Relaxed structures: Cd6S5Se

In Cd6S5Se, a fraction x of the Se atoms was replaced by Te. Every composition used one cell of 24 atoms with 2 of these sites, and the atoms and the lattice relaxed.

Cd6S5Se (P1), relaxed in BLYP+D3 (SIESTA):
24
Lattice="-7.7564 -2.1032 0.0083 0.0004 -8.4143 0.0011 -2.6257 4.206 9.6484" pbc="T T T"
Cd -3.62 -6.311 0.495
Cd -3.62 -2.104 0.494
Cd -7.112 -8.413 1.03
Cd -7.112 -4.206 1.03
S -5.848 -6.309 1.746
S -5.848 -2.102 1.745
Se -1.684 -6.312 2.287
Se -1.684 -2.105 2.286
Cd -1.924 -4.208 3.86
Cd -1.924 -0.001 3.86
Cd -5.492 -6.311 4.281
Cd -5.492 -2.104 4.281
S -4.21 -4.207 5.001
S -4.21 0 5
S -7.74 -6.312 5.527
S -7.74 -2.105 5.526
Cd -7.925 -4.209 6.962
Cd -7.925 -0.002 6.961
Cd -3.775 -4.207 7.53
Cd -3.775 0 7.53
S -2.443 -2.104 8.152
S -2.444 2.103 8.151
S -6.054 -4.209 8.702
S -6.054 -0.002 8.701

Cd12S10TeSe (P1), relaxed in PBEsol (Quantum ESPRESSO):
24
Lattice="-7.7177 -2.0927 0.0113 -0.0005 -8.3693 0.0009 -2.616 4.1835 9.5899" pbc="T T T"
Cd -3.67 -6.255 0.391
Cd -3.578 -2.114 0.499
Cd -6.948 -8.38 0.956
Cd -7.078 -4.174 1.025
S -5.814 -6.254 1.721
S -5.781 -2.115 1.738
Te -1.661 -6.283 2.27
Se -1.667 -2.092 2.281
Cd -1.944 -4.103 3.922
Cd -1.953 -0.087 3.928
Cd -5.445 -6.276 4.24
Cd -5.506 -2.094 4.266
S -4.224 -4.169 4.998
S -4.233 -0.016 4.994
S -7.679 -6.27 5.491
S -7.714 -2.103 5.532
Cd -7.866 -4.206 6.92
Cd -7.913 0.018 6.904
Cd -3.771 -4.182 7.501
Cd -3.752 -0.003 7.492
S -2.418 -2.097 8.066
S -2.442 2.097 8.105
S -6.037 0.025 8.603
S -6.034 -4.21 8.652

Cd12S10TeSe (P1), relaxed in BLYP+D3 (SIESTA):
24
Lattice="-7.8018 -2.1194 0.0274 -0.0016 -8.4714 0.0018 -2.6634 4.2331 9.6992" pbc="T T T"
Cd -3.685 -6.324 0.414
Cd -3.593 -2.142 0.533
Cd -7.018 -8.484 0.967
Cd -7.158 -4.226 1.047
S -5.871 -6.33 1.738
S -5.837 -2.145 1.758
Te -1.656 -6.362 2.304
Se -1.667 -2.119 2.332
Cd -1.997 -4.167 3.968
Cd -2 -0.078 3.975
Cd -5.535 -6.355 4.285
Cd -5.598 -2.118 4.314
S -4.302 -4.221 5.06
S -4.307 -0.016 5.055
S -7.781 -6.348 5.567
S -7.815 -2.132 5.618
Cd -7.956 -4.264 7.014
Cd -8.013 0.02 6.994
Cd -3.836 -4.235 7.594
Cd -3.813 -0.003 7.585
S -2.461 -2.125 8.141
S -2.486 2.122 8.191
S -6.117 0.031 8.715
S -6.114 -4.266 8.775

Cd6S5Te (P1), relaxed in r2SCAN (VASP):
24
Lattice="-7.8239 -2.1261 0.0191 0 -8.5043 0.0006 -2.6619 4.2515 9.7167" pbc="T T T"
Cd -3.679 -6.378 0.42
Cd -3.679 -2.126 0.42
Cd -7.05 -8.504 0.971
Cd -7.05 -4.251 0.97
S -5.856 -6.378 1.741
S -5.856 -2.125 1.741
Te -1.664 -6.379 2.32
Te -1.664 -2.127 2.32
Cd -2.014 -4.253 4.061
Cd -2.014 -0.001 4.061
Cd -5.574 -6.378 4.303
Cd -5.574 -2.126 4.303
S -4.336 -4.252 5.083
S -4.336 0 5.083
S -7.803 -6.379 5.613
S -7.803 -2.127 5.612
Cd -8.002 -4.253 7.001
Cd -8.002 -0.001 7.001
Cd -3.827 -4.252 7.607
Cd -3.827 0 7.606
S -2.471 -2.126 8.169
S -2.471 2.126 8.168
S -6.133 -4.253 8.732
S -6.133 -0.001 8.731

Cd6S5Te (P1), relaxed in PBEsol (Quantum ESPRESSO):
24
Lattice="-7.7611 -2.1063 0.0203 -0.0001 -8.425 0.0007 -2.6421 4.2116 9.6378" pbc="T T T"
Cd -3.657 -6.319 0.414
Cd -3.657 -2.107 0.413
Cd -6.992 -8.424 0.963
Cd -6.992 -4.211 0.963
S -5.81 -6.318 1.731
S -5.81 -2.105 1.731
Te -1.653 -6.32 2.298
Te -1.653 -2.108 2.298
Cd -2 -4.214 4.033
Cd -2 -0.002 4.033
Cd -5.527 -6.319 4.27
Cd -5.527 -2.106 4.269
S -4.302 -4.212 5.046
S -4.301 0 5.045
S -7.739 -6.32 5.565
S -7.739 -2.108 5.564
Cd -7.94 -4.214 6.944
Cd -7.94 -0.001 6.943
Cd -3.797 -4.213 7.548
Cd -3.797 0 7.548
S -2.45 -2.106 8.103
S -2.45 2.106 8.103
S -6.085 -4.214 8.659
S -6.085 -0.002 8.659
